Relaxed structures: Ta2MoN3

Films of Ta2MoN3 were cut with (10-10) or (10-11) faces. Each has the bulk's composition, and bare surfaces. Indices refer to the conventional cell of the ordered crystal (P-62m). The in-plane lattice was held at the bulk's, and all atoms relaxed.

Ta2MoN3 (P-62m), relaxed in r2SCAN+SOC:
{"group": "P-62m", "cell": {"a": 5.173, "c": 2.891}, "sites": [["Mo", "1a", 0, 0, 0], ["N", "3f", 0, 0.611, 0], ["Ta", "2d", "1/3", "2/3", 0.5]]}

The (10-10) surface of Ta2MoN3 (P-62m), 13.4 Å film, relaxed in r2SCAN:
18
Lattice="2.8933 0 0 0 5.1729 0 0 0 25.3843" pbc="T T F"
N 0 3.691 6.495
Ta 1.447 5.014 6.871
Mo 0 2.594 8.116
N 0 0.585 8.266
Ta 1.447 0.013 9.728
N 0 3.586 9.927
N 0 1.022 10.975
Ta 1.447 2.604 11.189
Mo 0 0.003 12.692
N 0 3.163 12.692
Ta 1.447 2.604 14.195
N 0 1.022 14.409
N 0 3.586 15.457
Ta 1.447 0.013 15.656
N 0 0.585 17.119
Mo 0 2.594 17.269
Ta 1.447 5.014 18.514
N 0 3.691 18.89

The (10-10) surface of Ta2MoN3 (P-62m), 13.4 Å film, relaxed in PBEsol:
18
Lattice="2.8824 0 0 0 5.1464 0 0 0 25.3843" pbc="T T F"
N 0 3.654 6.522
Ta 1.441 4.997 6.901
Mo 0 2.582 8.14
N 0 0.579 8.288
Ta 1.441 0.013 9.746
N 0 3.57 9.94
N 0 1.02 10.983
Ta 1.441 2.594 11.199
Mo 0 0.005 12.692
N 0 3.147 12.692
Ta 1.441 2.594 14.186
N 0 1.02 14.402
N 0 3.57 15.444
Ta 1.441 0.013 15.639
N 0 0.579 17.097
Mo 0 2.582 17.245
Ta 1.441 4.997 18.483
N 0 3.654 18.862

The (10-10) surface of Ta2MoN3 (P-62m), 13.4 Å film, relaxed in r2SCAN+SOC:
18
Lattice="2.8911 0 0 0 5.1736 0 0 0 25.3843" pbc="T T F"
N 0 3.689 6.497
Ta 1.446 5.014 6.87
Mo 0 2.595 8.118
N 0 0.585 8.265
Ta 1.446 0.013 9.728
N 0 3.588 9.928
N 0 1.023 10.975
Ta 1.446 2.605 11.189
Mo 0 0.004 12.692
N 0 3.163 12.692
Ta 1.446 2.605 14.195
N 0 1.023 14.409
N 0 3.588 15.456
Ta 1.446 0.013 15.656
N 0 0.585 17.12
Mo 0 2.595 17.267
Ta 1.446 5.014 18.514
N 0 3.689 18.887

The (10-11) surface of Ta2MoN3 (P-62m), 9.7 Å film, relaxed in r2SCAN:
24
Lattice="5.1729 0 0 -2.5864 5.333 0 0 0 22.1464" pbc="T T F"
N 0.967 3.187 6.64
Ta 0.007 4.859 7.142
N 3.184 1.596 7.444
Mo -0.007 1.764 7.544
Ta 2.629 3.6 7.787
N 0.992 0.182 8.414
N 1.005 4.616 8.931
Ta 2.59 1.111 9.463
Mo -0.016 3.127 9.813
N 3.147 3.153 9.847
Ta 2.592 5.179 10.258
N 1.014 1.688 10.793
N 3.6 0.844 11.353
Ta 2.592 2.686 11.888
N -2.026 4.712 12.299
Mo -0.016 4.738 12.333
Ta 0.003 1.421 12.683
N 1.005 3.249 13.215
N 3.579 2.35 13.732
Ta 2.629 4.265 14.359
Mo 2.58 0.768 14.602
N 0.597 0.936 14.702
Ta 0.007 3.006 15.005
N 0.967 4.678 15.507

The (10-11) surface of Ta2MoN3 (P-62m), 9.7 Å film, relaxed in PBEsol:
24
Lattice="5.1464 0 0 -2.5732 5.3078 0 0 0 22.1464" pbc="T T F"
N 0.964 3.163 6.653
Ta 0.009 4.839 7.158
N 3.166 1.585 7.447
Mo -0.009 1.752 7.557
Ta 2.61 3.578 7.814
N 0.986 0.175 8.417
N 1.002 4.589 8.939
Ta 2.577 1.104 9.47
Mo -0.015 3.11 9.819
N 3.129 3.136 9.857
Ta 2.581 5.155 10.26
N 1.011 1.679 10.796
N 3.584 0.841 11.351
Ta 2.581 2.673 11.886
N -2.018 4.692 12.289
Mo -0.015 4.718 12.328
Ta 0.004 1.416 12.677
N 1.002 3.239 13.208
N 3.56 2.345 13.729
Ta 2.61 4.249 14.332
Mo 2.564 0.768 14.589
N 0.593 0.935 14.699
Ta 0.009 2.988 14.988
N 0.964 4.665 15.493

The (10-11) surface of Ta2MoN3 (P-62m), 9.7 Å film, relaxed in r2SCAN+SOC:
24
Lattice="5.1736 0 0 -2.5868 5.3323 0 0 0 22.1464" pbc="T T F"
N 0.969 3.189 6.641
Ta 0.007 4.86 7.144
N 3.184 1.594 7.446
Mo -0.007 1.768 7.546
Ta 2.629 3.599 7.789
N 0.992 0.182 8.414
N 1.006 4.615 8.933
Ta 2.59 1.111 9.464
Mo -0.016 3.126 9.814
N 3.147 3.153 9.848
Ta 2.592 5.178 10.259
N 1.014 1.687 10.794
N 3.601 0.845 11.353
Ta 2.592 2.686 11.887
N -2.027 4.711 12.298
Mo -0.016 4.738 12.332
Ta 0.003 1.421 12.682
N 1.006 3.248 13.213
N 3.578 2.349 13.732
Ta 2.629 4.265 14.357
Mo 2.58 0.764 14.6
N 0.597 0.937 14.7
Ta 0.007 3.004 15.003
N 0.969 4.675 15.506
